Relaxed structures: EuTiO3

A uniaxial stress strained EuTiO3 along [110]. Positive strain is tensile. The atoms and the rest of the lattice relaxed, so that the only stress is the imposed one.

EuTiO3 (Pm-3m), -1% uniaxial strain along [110], spin-polarized, relaxed in PBE (VASP):
{"group": "Cmmm", "cell": {"a": 5.499, "b": 5.573, "c": 3.936}, "sites": [["Eu", "2a", 0, 0, 0], ["O", "2b", 0, 0.5, 0], ["O", "4f", 0.25, 0.25, 0.5], ["Ti", "2c", 0, 0.5, 0.5]]}

EuTiO3 (Pm-3m), +1% uniaxial strain along [110], spin-polarized, relaxed in PBE (VASP):
{"group": "Cmmm", "cell": {"a": 5.537, "b": 5.61, "c": 3.919}, "sites": [["Eu", "2a", 0, 0, 0], ["O", "2b", 0, 0.5, 0], ["O", "4f", 0.25, 0.25, 0.5], ["Ti", "2c", 0, 0.5, 0.5]]}

EuTiO3 (Pm-3m), +2% uniaxial strain along [110], spin-polarized, relaxed in PBE (VASP):
{"group": "Cmmm", "cell": {"a": 5.52, "b": 5.666, "c": 3.911}, "sites": [["Eu", "2a", 0, 0, 0], ["O", "2b", 0, 0.5, 0], ["O", "4f", 0.25, 0.25, 0.5], ["Ti", "2c", 0, 0.5, 0.5]]}

EuTiO3 (Pm-3m), +2% uniaxial strain along [110], other dimensions held, spin-polarized, relaxed in PBE (VASP):
{"group": "Cmmm", "cell": {"a": 5.555, "b": 5.666, "c": 3.928}, "sites": [["Eu", "2a", 0, 0, 0], ["O", "2b", 0, 0.5, 0], ["O", "4f", 0.25, 0.25, 0.5], ["Ti", "2c", 0, 0.5, 0.5]]}
